Relaxed structures: Si

In strained Si, one Si atom in 32 was replaced by P, Ga or Sb. All runs used one cell of 32 atoms, in which the atoms and the lattice normal to the strained plane relaxed.

Si (R-3m), under -2.4% of biaxial strain in the (111) plane, relaxed in PBEsol (VASP):
{"group": "R-3m", "cell": {"a": 3.751, "c": 9.525}, "sites": [["Si", "6c", 0, 0, 0.3767]]}

Si (R-3m), under -2.4% of biaxial strain in the (111) plane, relaxed in MS2 (GPAW):
{"group": "R-3m", "cell": {"a": 3.751, "c": 9.519}, "sites": [["Si", "6c", 0, 0, 0.3766]]}

Si (R-3m), under -2.4% of biaxial strain in the (111) plane, relaxed in PBE (CP2K):
{"group": "R-3m", "cell": {"a": 3.751, "c": 9.584}, "sites": [["Si", "6c", 0, 0, 0.3769]]}

P substituting for Si in Si (R-3m), under -2.4% of biaxial strain in the (111) plane, 1 in 32, relaxed in PBEsol (VASP):
{"group": "R3m", "cell": {"a": 15.004, "c": 9.52}, "sites": [["P", "3a", 0, 0, 0.2519], ["Si", "3a", 0, 0, 0.4968], ["Si", "9b", 0.001, 0.5005, 0.4985], ["Si", "9b", 0.0825, 0.165, 0.9184], ["Si", "9b", 0.0827, 0.1653, 0.1653], ["Si", "9b", 0.1666, 0.0833, 0.8301], ["Si", "9b", 0.1667, 0.3334, 0.5851], ["Si", "9b", 0.1672, 0.0836, 0.5834], ["Si", "18c", 0.083, 0.4157, 0.1651], ["Si", "18c", 0.0848, 0.4169, 0.9196]]}

P substituting for Si in Si (R-3m), under -2.4% of biaxial strain in the (111) plane, 1 in 32, relaxed in PBE (CP2K):
{"group": "R3m", "cell": {"a": 15.004, "c": 9.581}, "sites": [["P", "3a", 0, 0, 0.2521], ["Si", "3a", 0, 0, 0.4974], ["Si", "9b", 0.0009, 0.5004, 0.4983], ["Si", "9b", 0.0826, 0.1652, 0.9185], ["Si", "9b", 0.0828, 0.1656, 0.1649], ["Si", "9b", 0.1666, 0.0833, 0.83], ["Si", "9b", 0.1667, 0.3334, 0.5853], ["Si", "9b", 0.1673, 0.0836, 0.5839], ["Si", "18c", 0.0831, 0.4158, 0.1648], ["Si", "18c", 0.0847, 0.4168, 0.9198]]}

Ga substituting for Si in Si (R-3m), under -2.4% of biaxial strain in the (111) plane, 1 in 32, relaxed in PBEsol (VASP):
{"group": "R3m", "cell": {"a": 15.004, "c": 9.555}, "sites": [["Ga", "3a", 0, 0, 0.254], ["Si", "3a", 0, 0, 0.5011], ["Si", "9b", 0.0001, 0.5, 0.2522], ["Si", "9b", 0.0839, 0.1677, 0.9185], ["Si", "9b", 0.0839, 0.1679, 0.1631], ["Si", "9b", 0.1665, 0.0832, 0.587], ["Si", "9b", 0.167, 0.0835, 0.8325], ["Si", "9b", 0.1671, 0.3341, 0.8308], ["Si", "18c", 0.0004, 0.2496, 0.4976], ["Si", "18c", 0.0008, 0.2507, 0.2512]]}

Ga substituting for Si in Si (R-3m), under -2.4% of biaxial strain in the (111) plane, 1 in 32, relaxed in PBE (CP2K):
{"group": "R3m", "cell": {"a": 15.004, "c": 9.624}, "sites": [["Ga", "3a", 0, 0, 0.2562], ["Si", "3a", 0, 0, 0.5032], ["Si", "9b", 0.0001, 0.5001, 0.2524], ["Si", "9b", 0.0839, 0.1677, 0.9185], ["Si", "9b", 0.0842, 0.1684, 0.1623], ["Si", "9b", 0.1668, 0.0834, 0.5876], ["Si", "9b", 0.167, 0.3341, 0.8304], ["Si", "9b", 0.1671, 0.0836, 0.8323], ["Si", "18c", 0.0005, 0.2496, 0.4972], ["Si", "18c", 0.0007, 0.2507, 0.2512]]}

Sb substituting for Si in Si (R-3m), under -2.4% of biaxial strain in the (111) plane, 1 in 32, relaxed in PBEsol (VASP):
{"group": "R3m", "cell": {"a": 15.004, "c": 9.633}, "sites": [["Sb", "3a", 0, 0, 0.2552], ["Si", "3a", 0, 0, 0.522], ["Si", "9b", 0.0003, 0.5001, 0.2529], ["Si", "9b", 0.0837, 0.1674, 0.9143], ["Si", "9b", 0.0905, 0.1809, 0.1566], ["Si", "9b", 0.1671, 0.3341, 0.8295], ["Si", "9b", 0.1681, 0.084, 0.8321], ["Si", "9b", 0.1704, 0.0852, 0.5886], ["Si", "18c", 0.0013, 0.2503, 0.4972], ["Si", "18c", 0.0813, 0.4138, 0.9196]]}

Sb substituting for Si in Si (R-3m), under -2.4% of biaxial strain in the (111) plane, 1 in 32, relaxed in MS2 (GPAW):
{"group": "R3m", "cell": {"a": 15.004, "c": 9.617}, "sites": [["Sb", "3a", 0, 0, 0.2551], ["Si", "3a", 0, 0, 0.5209], ["Si", "9b", 0.0002, 0.5001, 0.2526], ["Si", "9b", 0.0837, 0.1675, 0.9144], ["Si", "9b", 0.09, 0.18, 0.1571], ["Si", "9b", 0.167, 0.3341, 0.8297], ["Si", "9b", 0.168, 0.084, 0.8324], ["Si", "9b", 0.1701, 0.085, 0.5883], ["Si", "18c", 0.0012, 0.2503, 0.4975], ["Si", "18c", 0.0814, 0.414, 0.9192]]}

Sb substituting for Si in Si (R-3m), under -2.4% of biaxial strain in the (111) plane, 1 in 32, relaxed in PBE (CP2K):
{"group": "R3m", "cell": {"a": 15.004, "c": 9.694}, "sites": [["Sb", "3a", 0, 0, 0.2554], ["Si", "3a", 0, 0, 0.5224], ["Si", "9b", 0.0003, 0.5001, 0.2531], ["Si", "9b", 0.0838, 0.1676, 0.9145], ["Si", "9b", 0.0906, 0.1812, 0.1562], ["Si", "9b", 0.1671, 0.3342, 0.8292], ["Si", "9b", 0.1681, 0.084, 0.8321], ["Si", "9b", 0.1705, 0.0852, 0.589], ["Si", "18c", 0.0014, 0.2503, 0.497], ["Si", "18c", 0.0811, 0.4137, 0.9196]]}
